Crystal record: Nb2AuC (R-3m)

The starting structure is a calculated one from the Open Quantum Materials Database.

How was it computed?
The geometry is from r2SCAN (500 eV cutoff) under symmetry constraints. Values from the hybrid HSE06 follow a separate relaxation.

Computing times, on virtual CPUs of a shared AMD EPYC server
Method | k-points | One run
r2SCAN | 15×15×15 | 87 s on 1 CPU
r2SCAN+SOC | 15×15×15 | 94 s on 2 CPUs
HSE06 | 12×12×12 | 30 s on 8 CPUs
PBEsol+DMFT (w2dynamics) | 14×14×14 | not given
One run is the wall time to compute the 4-atom cell from scratch, at fixed geometry with those k-points, plus any analysis of its bands, orbitals and charges, which differs between methods. DMFT's k-points and times are for primitive cells, which can have fewer atoms, and one run covers its bands and all the iterations of its loop.

The formation energy's elemental references include diamond-cubic C. The plasma energy is the unscreened one, from the bands' slopes on the Fermi surface, which was sampled on a fine grid of its own, and not on the k-mesh. It is not the plasmon's energy, which is shifted by transitions between bands. Among metals that have been measured, Drude fits to optical data mostly come within 10% of such values for simple and noble metals. They are up to about 40% lower for transition metals and their compounds, and lower still for strongly correlated ones. The mean over directions is a root mean square. Spin-orbit coupling can matter with Au: in tests on metals with 5d elements, it lowered the plasma energy by 5% typically and 17% at most. The resistivity is only the part that phonons cause in a perfect, ordered crystal, by the Boltzmann equation with harmonic phonons and no thermal expansion. In tests, half of 74 compounds measured 1.1 to 2 times r2SCAN's value, or 1.2 to 2.1 times PBEsol's, in part from their defects. A quarter measured more, carbides often several times as much, and a few about a third less than was computed. Spin-orbit coupling is left out, and can matter with Au: in tests with Ta, W, Re, Ir and Pt, leaving it out put the resistivity 4 to 36% low. The mean over directions is the inverse of the mean conductivity, and is near a polycrystal's value. HSE06 tends to make a metal's bands too wide and its moments too large, so a GGA is often nearer to measurement.

Where are the atoms?
The crystal is trigonal (R-3m). Its primitive cell in extended XYZ format, in Å:
4
Lattice="-3.1663 0 0 1.5831 -2.7421 0 1.5831 0.914 6.9252" pbc="T T T"
C 1.583 -0.914 3.463
Nb 0 0 4.642
Nb 0 -1.828 2.283
Au 0 0 0

What does the calculation predict?
Formation energy (eV/atom): r2SCAN gives −0.502, HSE06 gives −0.516
Volume per atom (Å³): r2SCAN gives 15.03, HSE06 gives 14.85
Resistivity from phonons at 300 K (mean over directions), in μΩ cm: r2SCAN gives 29.3
Drude plasma energy (mean over directions), in eV: r2SCAN gives 4.92

It has no band gap in r2SCAN, and the states at the Fermi level are mainly Nb d. It has none in HSE06 either. Dynamical mean-field theory (PBEsol+DMFT in w2dynamics; U = 3 eV and J = 0.48 eV on Nb d) describes the paramagnet at 600 K. Such results depend on U and J. The paramagnet is a Fermi liquid. It has a mass enhancement of 1.1 and no large unscreened d moment.

What has been measured?
A sample of this composition has been made, with a cell that fits P63/mmc (Ding et al., 2023).

What is known of its stability?
At 0 K, r2SCAN finds no imaginary vibration in a supercell of 500 atoms.